Relaxed structures: CdAl2SnO6

One point defect at a time was put into CdAl2SnO6: Al vacancy (site 1 of 2); Cd-on-Al antisite (site 1 of 2); Al-on-Sn antisite. The perfect cell has 40 atoms. Its lattice was held, and the atoms relaxed.

A neutral Al vacancy (site 1 of 2) in CdAl2SnO6 (R3), 40-atom cell, spin-polarized, relaxed in r2SCAN:
{"group": "R3", "cell": {"a": 10.278, "c": 13.449}, "sites": [["Al", "3a", 0, 0, 0.7175], ["Al", "9b", 0.1635, 0.83, 0.5452], ["Al", "9b", 0.1658, 0.3343, 0.0559], ["Cd", "3a", 0, 0, 0.0178], ["Cd", "9b", 0.1619, 0.3336, 0.3131], ["O", "9b", 0.0012, 0.6857, 0.4604], ["O", "9b", 0.0016, 0.293, 0.9476], ["O", "9b", 0.0064, 0.1874, 0.4532], ["O", "9b", 0.0083, 0.7997, 0.9543], ["O", "9b", 0.0211, 0.1798, 0.1211], ["O", "9b", 0.0352, 0.8756, 0.6177], ["O", "9b", 0.1693, 0.0263, 0.788], ["O", "9b", 0.1804, 0.7159, 0.9585], ["Sn", "3a", 0, 0, 0.507], ["Sn", "9b", 0.0012, 0.4958, 0.5044]]}

A neutral Al vacancy (site 1 of 2) in CdAl2SnO6 (R3), 40-atom cell, spin-polarized, relaxed in PBEsol:
{"group": "R3", "cell": {"a": 10.292, "c": 13.447}, "sites": [["Al", "3a", 0, 0, 0.7184], ["Al", "9b", 0.1663, 0.8311, 0.5453], ["Al", "9b", 0.1677, 0.3364, 0.0532], ["Cd", "3a", 0, 0, 0.0171], ["Cd", "9b", 0.0012, 0.4982, 0.9813], ["O", "9b", 0.0026, 0.6878, 0.4601], ["O", "9b", 0.0039, 0.2974, 0.9485], ["O", "9b", 0.006, 0.8038, 0.9544], ["O", "9b", 0.0061, 0.1888, 0.4546], ["O", "9b", 0.0224, 0.1789, 0.1187], ["O", "9b", 0.0348, 0.8748, 0.6185], ["O", "9b", 0.1697, 0.0238, 0.7882], ["O", "9b", 0.1842, 0.7138, 0.9579], ["Sn", "3a", 0, 0, 0.5063], ["Sn", "9b", 0.1655, 0.3361, 0.8388]]}

A neutral Cd-on-Al antisite (site 1 of 2) in CdAl2SnO6 (R3), 40-atom cell, spin-polarized, relaxed in r2SCAN:
{"group": "R3", "cell": {"a": 10.278, "c": 13.449}, "sites": [["Al", "3a", 0, 0, 0.7168], ["Al", "9b", 0.0011, 0.5012, 0.2144], ["Al", "9b", 0.1662, 0.3337, 0.0532], ["Cd", "3a", 0, 0, 0.2195], ["Cd", "3a", 0, 0, 0.9934], ["Cd", "9b", 0.1668, 0.339, 0.3184], ["O", "9b", 0.0031, 0.8006, 0.9527], ["O", "9b", 0.0048, 0.1881, 0.4554], ["O", "9b", 0.0059, 0.2976, 0.9482], ["O", "9b", 0.0122, 0.1762, 0.1164], ["O", "9b", 0.0211, 0.6671, 0.127], ["O", "9b", 0.0389, 0.8792, 0.6195], ["O", "9b", 0.1687, 0.0274, 0.789], ["O", "9b", 0.1806, 0.7128, 0.9586], ["Sn", "3a", 0, 0, 0.5069], ["Sn", "9b", 0.0092, 0.5047, 0.5068]]}

A neutral Cd-on-Al antisite (site 1 of 2) in CdAl2SnO6 (R3), 40-atom cell, spin-polarized, relaxed in PBEsol:
{"group": "R3", "cell": {"a": 10.292, "c": 13.447}, "sites": [["Al", "3a", 0, 0, 0.7168], ["Al", "9b", 0.001, 0.5011, 0.2143], ["Al", "9b", 0.1661, 0.3335, 0.0528], ["Cd", "3a", 0, 0, 0.2199], ["Cd", "3a", 0, 0, 0.9929], ["Cd", "9b", 0.167, 0.3393, 0.3182], ["O", "9b", 0.0002, 0.6883, 0.4602], ["O", "9b", 0.0032, 0.8011, 0.9533], ["O", "9b", 0.0049, 0.1887, 0.4555], ["O", "9b", 0.0064, 0.2986, 0.9489], ["O", "9b", 0.012, 0.1749, 0.1161], ["O", "9b", 0.0383, 0.8787, 0.6199], ["O", "9b", 0.1691, 0.0279, 0.7893], ["O", "9b", 0.1797, 0.7114, 0.9583], ["Sn", "3a", 0, 0, 0.5064], ["Sn", "9b", 0.0089, 0.5049, 0.5064]]}

A neutral Al-on-Sn antisite in CdAl2SnO6 (R3), 40-atom cell, spin-polarized, relaxed in r2SCAN:
{"group": "R3", "cell": {"a": 10.278, "c": 13.449}, "sites": [["Al", "3a", 0, 0, 0.2155], ["Al", "3a", 0, 0, 0.5163], ["Al", "3a", 0, 0, 0.7143], ["Al", "9b", 0.0084, 0.5052, 0.2141], ["Al", "9b", 0.1689, 0.3401, 0.0535], ["Cd", "3a", 0, 0, 0.985], ["Cd", "9b", 0.0015, 0.5014, 0.9878], ["O", "9b", 0.0017, 0.176, 0.4595], ["O", "9b", 0.0022, 0.6887, 0.4562], ["O", "9b", 0.0053, 0.2974, 0.9523], ["O", "9b", 0.0061, 0.7955, 0.9513], ["O", "9b", 0.022, 0.1676, 0.1238], ["O", "9b", 0.03, 0.8773, 0.616], ["O", "9b", 0.1697, 0.0227, 0.7886], ["O", "9b", 0.1746, 0.1299, 0.2847], ["Sn", "9b", 0.0015, 0.5004, 0.5071]]}

A neutral Al-on-Sn antisite in CdAl2SnO6 (R3), 40-atom cell, spin-polarized, relaxed in PBEsol:
{"group": "R3", "cell": {"a": 10.292, "c": 13.447}, "sites": [["Al", "3a", 0, 0, 0.2148], ["Al", "3a", 0, 0, 0.5159], ["Al", "3a", 0, 0, 0.7143], ["Al", "9b", 0.0086, 0.505, 0.2139], ["Al", "9b", 0.1687, 0.3403, 0.0533], ["Cd", "3a", 0, 0, 0.9849], ["Cd", "9b", 0.0013, 0.5014, 0.9877], ["O", "9b", 0.0019, 0.1762, 0.4596], ["O", "9b", 0.0026, 0.6894, 0.4561], ["O", "9b", 0.0057, 0.2985, 0.9527], ["O", "9b", 0.0061, 0.7965, 0.9517], ["O", "9b", 0.022, 0.1669, 0.1237], ["O", "9b", 0.0293, 0.8766, 0.6163], ["O", "9b", 0.1703, 0.0237, 0.7889], ["O", "9b", 0.1745, 0.131, 0.2848], ["Sn", "9b", 0.0015, 0.5006, 0.5066]]}
